Relaxed structures: ZnBi2F8

Films of ZnBi2F8 with (010) faces were cut to different thicknesses. Each has the bulk's composition, and bare surfaces. Indices refer to the conventional cell of the ordered crystal (C2/m). The in-plane lattice was held at the bulk's, and all atoms relaxed.

ZnBi2F8 (C2/m), relaxed in PBEsol:
{"group": "C2/m", "cell": {"a": 9.822, "b": 7.309, "c": 4.688, "beta": 109.95}, "sites": [["Bi", "4i", 0.1776, 0.5, 0.3544], ["F", "4i", 0.0874, 0.5, 0.8319], ["F", "4i", 0.1289, 0, 0.7588], ["F", "8j", 0.1432, 0.1882, 0.2647], ["Zn", "2a", 0, 0, 0]]}

ZnBi2F8 (C2/m), relaxed in r2SCAN:
{"group": "C2/m", "cell": {"a": 9.82, "b": 7.299, "c": 4.713, "beta": 109.95}, "sites": [["Bi", "4i", 0.1777, 0.5, 0.3514], ["F", "4i", 0.0894, 0.5, 0.8395], ["F", "4i", 0.1285, 0, 0.757], ["F", "8j", 0.1422, 0.1886, 0.2616], ["Zn", "2a", 0, 0, 0]]}

ZnBi2F8 (C2/m), relaxed in r2SCAN+D3(BJ):
{"group": "C2/m", "cell": {"a": 9.781, "b": 7.281, "c": 4.682, "beta": 109.71}, "sites": [["Bi", "4i", 0.1774, 0.5, 0.3549], ["F", "4i", 0.0899, 0.5, 0.8376], ["F", "4i", 0.1276, 0, 0.7536], ["F", "8j", 0.143, 0.1888, 0.2602], ["Zn", "2a", 0, 0, 0]]}

The (010) surface of ZnBi2F8 (C2/m), 3.7 Å film, relaxed in HSE06:
11
Lattice="9.3741 0.0021 0 -0.6739 4.7603 0 0 0 15.7505" pbc="T T F"
F 5.91 1.744 6.538
F 2.79 3.018 6.538
F 3.431 0.666 7.875
Bi 7.336 1.074 7.875
F 0.722 1.569 7.875
Zn 4.35 2.381 7.875
F 7.978 3.193 7.875
Bi 1.364 3.689 7.875
F 5.269 4.096 7.875
F 5.91 1.744 9.213
F 2.79 3.018 9.213

The (010) surface of ZnBi2F8 (C2/m), 3.7 Å film, relaxed in PBEsol:
11
Lattice="9.3292 0.0002 0 -0.6718 4.6397 0 0 0 15.7505" pbc="T T F"
F 5.895 1.748 6.519
F 2.762 2.891 6.519
F 3.426 0.62 7.875
Bi 7.329 1.063 7.875
F 0.662 1.409 7.875
Zn 4.329 2.32 7.875
F 7.996 3.231 7.875
Bi 1.329 3.577 7.875
F 5.232 4.02 7.875
F 5.895 1.748 9.232
F 2.762 2.891 9.232

The (010) surface of ZnBi2F8 (C2/m), 3.7 Å film, relaxed in r2SCAN:
11
Lattice="9.332 -0.0169 0 -0.6805 4.6644 0 0 0 15.7505" pbc="T T F"
F 5.883 1.736 6.533
F 2.769 2.912 6.533
F 3.44 0.618 7.875
Bi 7.316 1.045 7.875
F 0.694 1.451 7.875
Zn 4.326 2.324 7.875
F 7.957 3.196 7.875
Bi 1.336 3.603 7.875
F 5.211 4.03 7.875
F 5.883 1.736 9.218
F 2.769 2.912 9.218

The (010) surface of ZnBi2F8 (C2/m), 3.7 Å film, relaxed in r2SCAN+D3(BJ):
11
Lattice="9.3114 -0.0237 0 -0.6825 4.6332 0 0 0 15.7505" pbc="T T F"
F 5.874 1.73 6.53
F 2.755 2.88 6.53
F 3.438 0.602 7.875
Bi 7.305 1.034 7.875
F 0.685 1.418 7.875
Zn 4.314 2.305 7.875
F 7.943 3.192 7.875
Bi 1.324 3.575 7.875
F 5.191 4.007 7.875
F 5.874 1.73 9.22
F 2.755 2.88 9.22

The (010) surface of ZnBi2F8 (C2/m), 7.3 Å film, relaxed in HSE06:
22
Lattice="9.3741 0.0021 0 -0.6739 4.7603 0 0 0 19.4051" pbc="T T F"
F 5.826 1.637 6.648
F 2.874 3.126 6.648
F 0.683 1.166 7.735
Zn 4.35 2.381 7.676
F 8.017 3.596 7.735
Bi 7.506 0.778 7.923
Bi 1.194 3.985 7.923
F 3.358 0.696 8.115
F 5.342 4.067 8.115
F 5.814 1.751 9.316
F 2.886 3.011 9.316
F 7.91 0.632 10.089
F 0.79 4.13 10.089
F 0.992 1.685 11.29
F 7.708 3.077 11.29
Bi 6.218 1.606 11.482
Bi 2.482 3.157 11.482
Zn 0 0 11.729
F 3.667 1.215 11.671
F 5.034 3.547 11.671
F 7.898 0.747 12.757
F 0.802 4.016 12.757

The (010) surface of ZnBi2F8 (C2/m), 7.3 Å film, relaxed in PBEsol:
22
Lattice="9.3292 0.0002 0 -0.6718 4.6397 0 0 0 19.4051" pbc="T T F"
F 5.867 1.682 6.585
F 2.791 2.957 6.585
Zn 4.329 2.32 7.635
F 0.636 1.284 7.807
F 8.021 3.356 7.807
Bi 7.464 0.89 7.922
Bi 1.193 3.75 7.922
F 3.38 0.645 8.02
F 5.277 3.995 8.02
F 5.809 1.734 9.264
F 2.848 2.906 9.264
F 7.849 0.586 10.141
F 0.809 4.054 10.141
F 0.948 1.675 11.385
F 7.709 2.965 11.385
Bi 6.194 1.431 11.483
Bi 2.464 3.209 11.483
F 3.693 1.036 11.598
F 4.965 3.604 11.598
Zn 0 0 11.77
F 7.791 0.638 12.821
F 0.866 4.002 12.821

The (010) surface of ZnBi2F8 (C2/m), 7.3 Å film, relaxed in r2SCAN:
22
Lattice="9.332 -0.0169 0 -0.6805 4.6644 0 0 0 19.4051" pbc="T T F"
F 5.835 1.681 6.626
F 2.816 2.967 6.626
Zn 4.326 2.324 7.708
Bi 7.458 0.87 7.92
F 0.658 1.298 7.855
F 7.994 3.35 7.855
Bi 1.194 3.778 7.92
F 3.385 0.632 8.073
F 5.266 4.015 8.073
F 5.815 1.733 9.277
F 2.837 2.915 9.277
F 7.843 0.574 10.128
F 0.808 4.073 10.128
F 0.94 1.692 11.332
F 7.711 2.956 11.332
Bi 6.2 1.437 11.485
Bi 2.452 3.21 11.485
F 3.668 1.026 11.55
F 4.984 3.622 11.55
Zn 0 0 11.697
F 7.823 0.626 12.779
F 0.829 4.021 12.779

The (010) surface of ZnBi2F8 (C2/m), 7.3 Å film, relaxed in r2SCAN+D3(BJ):
22
Lattice="9.3114 -0.0237 0 -0.6825 4.6332 0 0 0 19.4051" pbc="T T F"
F 5.831 1.689 6.615
F 2.798 2.921 6.615
Zn 4.314 2.305 7.714
Bi 7.432 0.894 7.919
F 0.66 1.336 7.882
F 7.969 3.274 7.882
Bi 1.196 3.716 7.919
F 3.395 0.612 8.069
F 5.234 3.997 8.069
F 5.808 1.728 9.271
F 2.821 2.881 9.271
F 7.818 0.553 10.134
F 0.811 4.057 10.134
F 0.919 1.692 11.336
F 7.71 2.917 11.336
F 3.655 0.969 11.523
Bi 6.193 1.387 11.487
Bi 2.436 3.222 11.487
F 4.974 3.64 11.523
Zn 0 0 11.691
F 7.795 0.592 12.79
F 0.834 4.017 12.79

The (010) surface of ZnBi2F8 (C2/m), 11.0 Å film, relaxed in PBEsol:
33
Lattice="9.3292 0.0002 0 -0.6718 4.6397 0 0 0 23.0597" pbc="T T F"
F 5.874 1.704 6.571
F 2.783 2.936 6.571
Zn 4.329 2.32 7.633
F 0.636 1.32 7.828
F 8.022 3.319 7.828
Bi 7.454 0.922 7.92
Bi 1.204 3.718 7.92
F 3.395 0.627 8.012
F 5.263 4.012 8.012
F 5.829 1.77 9.241
F 2.828 2.87 9.241
F 7.925 0.613 10.148
F 0.733 4.027 10.148
Zn 0 0 11.53
F 3.689 1.141 11.53
Bi 6.103 1.507 11.53
F 0.975 1.687 11.53
F 7.683 2.952 11.53
Bi 2.555 3.132 11.53
F 4.968 3.499 11.53
F 7.925 0.613 12.912
F 0.733 4.027 12.912
F 5.829 1.77 13.819
F 2.828 2.87 13.819
F 3.395 0.627 15.048
F 5.263 4.012 15.048
Bi 7.454 0.922 15.14
Bi 1.204 3.718 15.14
F 0.636 1.32 15.232
F 8.022 3.319 15.232
Zn 4.329 2.32 15.427
F 5.874 1.704 16.489
F 2.783 2.936 16.489

The (010) surface of ZnBi2F8 (C2/m), 11.0 Å film, relaxed in r2SCAN:
33
Lattice="9.332 -0.0169 0 -0.6805 4.6644 0 0 0 23.0597" pbc="T T F"
F 5.851 1.711 6.608
F 2.801 2.937 6.608
Zn 4.326 2.324 7.696
Bi 7.446 0.921 7.923
F 0.66 1.382 7.895
F 7.991 3.265 7.895
Bi 1.206 3.726 7.923
F 3.408 0.612 8.071
F 5.243 4.036 8.071
F 5.842 1.778 9.244
F 2.809 2.87 9.244
F 7.94 0.613 10.142
F 0.712 4.035 10.142
Zn 0 0 11.53
F 3.667 1.171 11.53
Bi 6.109 1.514 11.53
F 0.977 1.691 11.53
F 7.675 2.957 11.53
Bi 2.543 3.134 11.53
F 4.985 3.476 11.53
F 7.94 0.613 12.918
F 0.712 4.035 12.918
F 5.842 1.778 13.815
F 2.809 2.87 13.815
F 3.408 0.612 14.989
F 5.243 4.036 14.989
Bi 7.446 0.921 15.136
Bi 1.206 3.726 15.136
F 0.66 1.382 15.165
F 7.991 3.265 15.165
Zn 4.326 2.324 15.364
F 5.851 1.711 16.452
F 2.801 2.937 16.452

The (010) surface of ZnBi2F8 (C2/m), 11.0 Å film, relaxed in r2SCAN+D3(BJ):
33
Lattice="9.3114 -0.0237 0 -0.6825 4.6332 0 0 0 23.0597" pbc="T T F"
F 5.837 1.703 6.613
F 2.792 2.907 6.613
Zn 4.314 2.305 7.709
Bi 7.43 0.909 7.931
F 0.66 1.364 7.912
F 7.969 3.246 7.912
Bi 1.199 3.7 7.931
F 3.411 0.597 8.095
F 5.218 4.012 8.095
F 5.831 1.771 9.252
F 2.798 2.839 9.252
F 7.919 0.592 10.142
F 0.71 4.018 10.142
Zn 0 0 11.53
F 3.654 1.151 11.53
Bi 6.093 1.483 11.53
F 0.964 1.69 11.53
F 7.665 2.919 11.53
Bi 2.536 3.126 11.53
F 4.975 3.458 11.53
F 7.919 0.592 12.918
F 0.71 4.018 12.918
F 5.831 1.771 13.808
F 2.798 2.839 13.808
F 3.411 0.597 14.964
F 5.218 4.012 14.964
Bi 7.43 0.909 15.129
F 0.66 1.364 15.147
F 7.969 3.246 15.147
Bi 1.199 3.7 15.129
Zn 4.314 2.305 15.35
F 5.837 1.703 16.447
F 2.792 2.907 16.447
